Magnetic moments of CsFeSnO4 (Imm2)

The starting structure is that of CsAlTiO4 (Imm2), with Al replaced by Fe, and Ti replaced by Sn.

VASP relaxed the atoms and the lattice in PBE+U, with PBE PAW potentials (O, Fe_pv, Sn_d, Cs_sv), a 520 eV cutoff, Gaussian smearing of 0.05 eV, U = 5.3 eV on Fe d and 4×4×4 k-points along the computed cell's own vectors. r2SCAN was run once at that geometry, with no U, from the same starting spins. The spins are collinear and spin–orbit coupling is left out, so no moment has an orbital part. An atom's moment is the part within a sphere round it, so the atoms' moments needn't add up to the cell's. In a test, such moments on V to Ni lay typically 0.2 to 0.4 μB from measured ordered moments. In a test, a search of spin orders like the one below ended with antiparallel spins for three in four known antiferromagnets, and with parallel ones for seven in eight ferromagnets.

Computing times, on virtual CPUs of a shared server
Method | k-points | Work | Runs | Total CPU time
PBE+U (VASP) | 4×4×4 | 1 cell of 14 atoms, relaxed | 8 | 3.5 h
r2SCAN (VASP) | 4×4×4 | 1 cell of 14 atoms, fixed geometry | 1 | 64 min
A total includes any relaxation, mostly from another method's geometry, and further runs for band edges, spin states, other properties or references, whose cells and meshes can differ.

A machine-learned potential finds that the relaxed structure, once disturbed, distorts and gains about 16 meV per atom or more. The PBE+U formation energy is against the pure elements, each relaxed by the same method but with no U on Fe. It includes the fitted corrections of Wang et al. (2021) that the Materials Project uses: −0.687 eV for each O and −2.256 eV for each Fe. In a test on known compounds, such values lay typically 0.05 eV per atom from measured enthalpies, and over 0.18 in one case of ten. It doesn't show whether the crystal is stable against other compounds.

The crystal is orthorhombic (Imm2). Its 14-atom cell in POSCAR format:
CsFeSnO4
1.0
-3.0803 4.6248 5.2961
3.0803 -4.6248 5.2961
3.0803 4.6248 -5.2961
O Fe Sn Cs
8 2 2 2
Direct
0.0281 0.4798 0.0261
0.0281 0.0021 0.5483
0.4537 0.4798 0.4517
0.4537 0.0021 0.9739
0.688 0.4858 0.2022
0.2836 0.4858 0.7978
0.8406 0.3406 0.5
0.7424 0.7424 0
0.63 0.3292 0.3008
0.0285 0.3292 0.6992
0.4735 0.6697 0.8038
0.8658 0.6697 0.1962
0.4242 0.9242 0.5
0.0597 0.0597 0

Spin moments in μB, in the same order of atoms:
PBE+U: −0.10 −0.10 0.10 0.10 0.09 −0.09 0.00 0.00 4.19 −4.19 0.00 0.00 0.00 0.00
r2SCAN: −0.13 −0.13 0.13 0.13 0.12 −0.12 0.00 0.00 3.96 −3.96 0.00 0.00 0.00 0.00

Property | Method and value
Net spin moment of the 14-atom cell | PBE+U gives 0.00 μB, r2SCAN gives 0.00 μB
Formation energy | PBE+U gives −1.835 eV/atom
Volume | PBE+U gives 21.56 Å³ per atom

In PBE+U the state given has antiparallel spins that cancel, and a gap at the computed k-points. Its spins started with sizes of 5 μB on Fe. The crystal was first relaxed from a start with parallel spins, and two other patterns of signs were then tried at that geometry. The lower lay 102 meV per atom of Fe below the first state, so it was relaxed in its turn and is the one given. The first had parallel spins, with a net moment of 10.00 μB for this cell. An order that wasn't tried may lie lower. The relaxation kept the symmetry of the atoms and their starting spins. Any distortions of under 0.02 Å were then averaged out.